Relaxed structures: VHf4TaC6

One point defect at a time was put into VHf4TaC6: C vacancy (next to 4 Hf and 2 V); V-on-Hf antisite (site 3 of 4). The perfect cell has 36 atoms. Its lattice was held, and the atoms relaxed.

VHf4TaC6 (P1), relaxed in r2SCAN:
36
Lattice="-1.4773 -3.2069 6.246 -5.5079 -1.6035 -6.2385 6.9852 -4.8104 -0.0075" pbc="T T T"
Hf -1.08 -4.811 -5.184
C 1.101 -4.811 -4.605
Hf -3.69 -3.207 -4.143
C -1.396 -3.207 -3.623
V 0.742 -6.414 -3.123
C 2.866 -6.414 -2.579
C -4.119 -4.811 -2.572
Hf -1.809 -4.81 -2.087
Hf -1.809 -1.603 -2.087
C 0.418 -8.017 -1.627
C 0.418 -4.81 -1.627
Ta 2.548 -4.81 -1.069
Ta -4.438 -3.206 -1.062
C -2.238 -6.414 -0.529
C 4.747 -4.81 -0.536
C -2.238 -3.207 -0.529
Hf -0.003 -6.414 0
Hf 6.983 -4.81 -0.007
Hf -0.003 -3.207 0
C 2.204 -6.414 0.469
C -4.782 -4.81 0.477
C 2.204 -3.207 0.469
Hf 4.428 -6.414 1.055
Hf -2.557 -4.811 1.062
C -0.377 -4.811 1.641
C -0.377 -1.604 1.641
Hf 1.817 -8.018 2.096
Hf 1.817 -4.811 2.096
C 4.111 -4.81 2.616
C -2.874 -3.207 2.623
V -0.736 -6.414 3.123
V -0.736 -3.207 3.123
C 1.389 -6.414 3.667
Hf 3.699 -6.414 4.151
C -1.059 -4.81 4.619
Ta 1.07 -4.81 5.177

VHf4TaC6 (P1), relaxed in PBEsol:
36
Lattice="-1.468 -3.1845 6.2038 -5.4726 -1.5922 -6.1962 6.9405 -4.7767 -0.0076" pbc="T T T"
Hf -1.073 -4.777 -5.15
C 1.092 -4.777 -4.567
Hf -3.662 -3.185 -4.116
C -1.383 -3.184 -3.597
V 0.737 -6.369 -3.102
C 2.846 -6.369 -2.564
C -4.094 -4.777 -2.557
Hf -1.803 -4.777 -2.073
Hf -1.803 -1.592 -2.073
C 0.413 -7.961 -1.623
C 0.413 -4.776 -1.623
Ta 2.533 -4.776 -1.06
Ta -4.408 -3.184 -1.052
C -2.225 -6.369 -0.525
C 4.716 -4.777 -0.532
C -2.225 -3.184 -0.525
Hf -0.003 -6.369 -0.001
Hf 6.938 -4.776 -0.009
Hf -0.003 -3.184 -0.001
C 2.192 -6.369 0.469
C -4.749 -4.777 0.476
C 2.192 -3.184 0.469
Hf 4.4 -6.369 1.046
Hf -2.541 -4.777 1.054
C -0.376 -4.777 1.636
C -0.376 -1.593 1.636
Hf 1.811 -7.962 2.081
Hf 1.811 -4.777 2.081
C 4.09 -4.777 2.599
C -2.851 -3.184 2.606
V -0.731 -6.369 3.102
V -0.731 -3.185 3.102
C 1.378 -6.369 3.64
Hf 3.669 -6.369 4.123
C -1.055 -4.776 4.581
Ta 1.065 -4.776 5.144

A neutral C vacancy (next to 4 Hf and 2 V) in VHf4TaC6 (P1), 36-atom cell, relaxed in r2SCAN:
35
Lattice="-1.4773 -3.2069 6.246 -5.5079 -1.6035 -6.2385 6.9852 -4.8104 -0.0075" pbc="T T T"
Hf -1.136 -4.816 -5.221
Hf -3.699 -3.194 -4.139
C -1.362 -3.21 -3.627
V 0.724 -6.638 -3.014
C 2.844 -6.415 -2.598
C -4.1 -4.814 -2.567
Hf -1.777 -4.801 -2.114
Hf -1.843 -1.608 -2.088
C 0.414 -8.01 -1.642
C 0.415 -4.818 -1.617
Ta 2.537 -4.81 -1.109
Ta -4.407 -3.22 -1.031
C -2.231 -6.418 -0.523
C 4.754 -4.808 -0.528
C -2.242 -3.205 -0.533
Hf 0.015 -6.351 -0.071
Hf -0.01 -3.21 0.038
C 2.192 -6.424 0.474
C -4.79 -4.802 0.479
C 2.239 -3.204 0.485
Hf 4.436 -6.394 1.048
Hf -2.548 -4.827 1.062
C -0.377 -4.818 1.649
C -0.382 -1.592 1.654
Hf 1.887 -8.018 2.08
Hf 1.808 -4.823 2.101
C 4.147 -4.808 2.61
C -2.943 -3.207 2.605
V -0.74 -3.194 3.101
V -0.75 -6.206 3.255
C 1.364 -6.412 3.644
Hf 3.667 -6.417 4.164
C -1.07 -4.811 4.619
Ta 1.104 -4.795 5.179
Hf -1.456 -3.264 6.141

A neutral C vacancy (next to 4 Hf and 2 V) in VHf4TaC6 (P1), 36-atom cell, relaxed in PBEsol:
35
Lattice="-1.468 -3.1845 6.2038 -5.4726 -1.5922 -6.1962 6.9405 -4.7767 -0.0076" pbc="T T T"
Hf -1.12 -4.781 -5.183
Hf -3.671 -3.173 -4.113
C -1.35 -3.187 -3.603
V 0.718 -6.575 -2.992
C 2.825 -6.37 -2.582
C -4.08 -4.78 -2.553
Hf -1.778 -4.768 -2.097
Hf -1.833 -1.597 -2.073
C 0.409 -7.956 -1.632
C 0.412 -4.785 -1.623
Ta 2.526 -4.776 -1.096
Ta -4.386 -3.195 -1.025
C -2.217 -6.372 -0.519
C 4.722 -4.774 -0.523
C -2.227 -3.183 -0.528
Hf 0.013 -6.306 -0.069
Hf -0.008 -3.188 0.029
C 2.181 -6.377 0.472
C -4.758 -4.771 0.48
C 2.228 -3.183 0.482
Hf 4.409 -6.352 1.041
Hf -2.531 -4.791 1.053
C -0.376 -4.782 1.643
C -0.38 -1.584 1.647
Hf 1.872 -7.962 2.067
Hf 1.802 -4.789 2.084
C 4.123 -4.774 2.594
C -2.918 -3.185 2.589
V -0.731 -3.174 3.081
V -0.747 -6.176 3.229
C 1.355 -6.368 3.618
Hf 3.643 -6.372 4.136
C -1.065 -4.774 4.584
Ta 1.093 -4.765 5.146
Hf -1.45 -3.241 6.109

A neutral V-on-Hf antisite (site 3 of 4) in VHf4TaC6 (P1), 36-atom cell, relaxed in r2SCAN:
36
Lattice="-1.4773 -3.2069 6.246 -5.5079 -1.6035 -6.2385 6.9852 -4.8104 -0.0075" pbc="T T T"
Hf -1.058 -4.81 -5.176
C 1.175 -4.809 -4.581
Hf -3.69 -3.183 -4.154
C -1.418 -3.201 -3.632
V 0.792 -6.371 -3.121
C 2.866 -6.366 -2.623
C -4.13 -4.811 -2.579
Hf -1.813 -4.812 -2.092
Hf -1.823 -1.592 -2.104
C 0.423 -8.022 -1.611
C 0.425 -4.815 -1.632
Ta 2.557 -4.816 -1.082
Ta -4.447 -3.198 -1.048
C -2.237 -6.414 -0.531
C 4.744 -4.813 -0.542
C -2.246 -3.206 -0.524
Hf 0.01 -6.42 0.013
Hf -6.972 -4.807 0.02
Hf -0.001 -3.205 -0.005
C 2.195 -6.444 0.493
C -4.786 -4.785 0.483
C 2.21 -3.205 0.471
Hf 4.409 -6.427 1.065
Hf -2.584 -4.796 1.063
C -0.375 -4.819 1.644
C -0.37 -1.595 1.634
Hf 1.826 -4.834 2.081
V 1.706 -8.001 2.167
C 4.089 -4.815 2.609
C -2.875 -3.207 2.627
V -0.698 -6.434 3.116
V -0.742 -3.226 3.126
C 1.392 -6.459 3.637
Hf 3.702 -6.424 4.138
C -1.059 -4.803 4.62
Ta 1.077 -4.833 5.158

A neutral V-on-Hf antisite (site 3 of 4) in VHf4TaC6 (P1), 36-atom cell, relaxed in PBEsol:
36
Lattice="-1.468 -3.1845 6.2038 -5.4726 -1.5922 -6.1962 6.9405 -4.7767 -0.0076" pbc="T T T"
Hf -1.049 -4.777 -5.141
C 1.17 -4.776 -4.545
Hf -3.66 -3.163 -4.125
C -1.397 -3.179 -3.605
V 0.777 -6.343 -3.101
C 2.85 -6.323 -2.61
C -4.103 -4.775 -2.564
Hf -1.804 -4.777 -2.076
Hf -1.818 -1.581 -2.088
C 0.415 -7.964 -1.614
C 0.42 -4.78 -1.626
Ta 2.538 -4.784 -1.071
Ta -4.413 -3.173 -1.048
C -2.223 -6.369 -0.526
C 4.715 -4.78 -0.536
C -2.233 -3.182 -0.522
Hf 0.01 -9.549 0.01
Hf 0.009 -6.375 0.011
Hf -0.001 -3.183 -0.003
C 2.182 -6.405 0.5
C -4.755 -4.743 0.491
C 2.2 -3.185 0.471
Hf 4.381 -6.381 1.055
Hf -2.563 -4.763 1.056
C -0.376 -4.785 1.64
C -0.373 -1.584 1.633
V 1.734 -7.952 2.126
Hf 1.816 -4.799 2.072
C 4.073 -4.782 2.595
C -2.878 -3.184 2.603
V -0.698 -6.386 3.098
V -0.742 -3.192 3.104
C 1.382 -6.415 3.609
Hf 3.664 -6.379 4.113
C -1.055 -4.771 4.581
Ta 1.07 -4.79 5.133
